Relaxed structures: TiVO4

In TiVO4, one V atom in 4 was replaced by Ta or Bi. All runs used one cell of 24 atoms, in which the atoms and the lattice relaxed.

TiVO4 (P-421m), spin-polarized, relaxed in r2SCAN (VASP):
{"group": "P-42_1m", "cell": {"a": 4.541, "c": 5.889}, "sites": [["O", "4e", 0.1959, 0.6959, 0.6248], ["O", "4e", 0.2048, 0.7048, 0.1215], ["Ti", "2c", 0, 0.5, 0.3725], ["V", "2c", 0, 0.5, 0.8727]]}

Ta substituting for V in TiVO4 (P-421m), 1 in 4, spin-polarized, relaxed in r2SCAN (VASP):
24
Lattice="-4.5994 4.5994 0 -4.5841 -4.5841 0 4.5918 -0.0076 5.9353" pbc="T T T"
O -3.227 -3.65 0.735
O -5.949 -0.927 0.735
V -4.596 2.304 0.713
V -4.588 -2.288 0.772
O -1.373 -0.919 0.753
O -3.218 0.926 0.753
Ti -6.888 0.011 2.117
O -3.687 -1.387 2.24
O -5.504 1.395 2.224
O -0.905 1.395 2.24
O -3.688 3.212 2.224
Ti -2.296 0.004 2.338
Ti 0.004 -2.296 3.647
O -1.388 -0.904 3.715
O -3.204 0.912 3.715
O 1.389 0.904 3.696
Ti -0.004 2.296 3.702
O -1.396 3.688 3.696
O -0.888 -3.188 5.19
O -3.663 -1.363 5.208
O 0.896 -1.404 5.19
V -2.296 0.004 5.206
Ta 2.296 -0.004 5.205
O -0.929 1.371 5.208

Ta substituting for V in TiVO4 (P-421m), 1 in 4, spin-polarized, relaxed in PBEsol (VASP):
24
Lattice="-4.605 4.605 0 -4.5945 -4.5945 0 4.5997 -0.0053 5.8431" pbc="T T T"
O -3.232 -3.66 0.68
O -5.963 -0.929 0.68
V -4.602 2.305 0.691
V -4.597 -2.295 0.778
O -1.377 -0.92 0.752
O -3.223 0.926 0.752
Ti -6.9 0.008 2.081
O -3.694 -1.391 2.183
O -5.507 1.401 2.165
O -0.906 1.397 2.183
O -3.698 3.21 2.165
Ti -2.3 0.003 2.313
Ti 0.003 -2.3 3.601
O 1.389 0.909 3.621
Ti -0.003 2.3 3.648
O -1.394 3.691 3.621
O -1.387 -0.91 3.678
O -3.212 0.915 3.678
O -0.893 -3.195 5.129
O 0.898 -1.404 5.129
Ta 2.3 -0.003 5.131
O -3.683 -1.38 5.154
V -2.3 0.003 5.151
O -0.917 1.386 5.154

Bi substituting for V in TiVO4 (P-421m), 1 in 4, spin-polarized, relaxed in r2SCAN (VASP):
24
Lattice="-4.6165 4.6165 0 -4.6996 -4.6996 0 4.658 0.0416 6.0104" pbc="T T T"
O -3.279 -3.77 0.642
O -6.078 -0.971 0.642
V -4.679 -2.371 0.761
V -4.637 2.287 0.791
O -1.307 -1.042 1.032
O -3.351 1.001 1.032
O -3.761 -1.452 2.093
O -0.897 1.411 2.093
Ti -6.987 -0.062 2.175
O -5.575 1.349 2.334
O -3.699 3.226 2.334
Ti -2.329 -0.021 2.369
O 1.348 1.002 3.473
O -1.307 3.656 3.473
Ti -0.021 -2.329 3.692
O -1.443 -0.907 3.834
O -3.215 0.865 3.834
Ti 0.021 2.329 3.802
O -3.775 -1.467 5.247
O -0.883 1.425 5.247
O -0.83 -3.138 5.328
O 0.788 -1.52 5.328
V -2.329 -0.021 5.295
Bi 2.329 0.021 5.272

Bi substituting for V in TiVO4 (P-421m), 1 in 4, spin-polarized, relaxed in PBEsol (VASP):
24
Lattice="-4.6128 4.6128 0 -4.6903 -4.6903 0 4.6515 0.0388 5.9551" pbc="T T T"
O -6.07 -0.966 0.626
O -7.885 0.85 0.626
V -4.671 -2.365 0.745
V -4.632 2.287 0.756
O -1.304 -1.041 1.036
O -3.348 1.003 1.036
O -3.753 -1.447 2.109
Ti -6.977 -0.058 2.149
O -0.898 1.408 2.109
O -5.566 1.353 2.279
O -3.698 3.221 2.279
Ti -2.326 -0.019 2.356
O 1.35 0.995 3.44
O -1.311 3.656 3.44
Ti -0.019 -2.326 3.65
Ti 0.019 2.326 3.734
O -1.44 -0.905 3.818
O -3.211 0.866 3.818
O -3.769 -1.463 5.226
Bi 2.326 0.019 5.232
O -0.882 1.424 5.226
O -0.829 -3.135 5.26
O 0.79 -1.516 5.26
V -2.326 -0.019 5.251
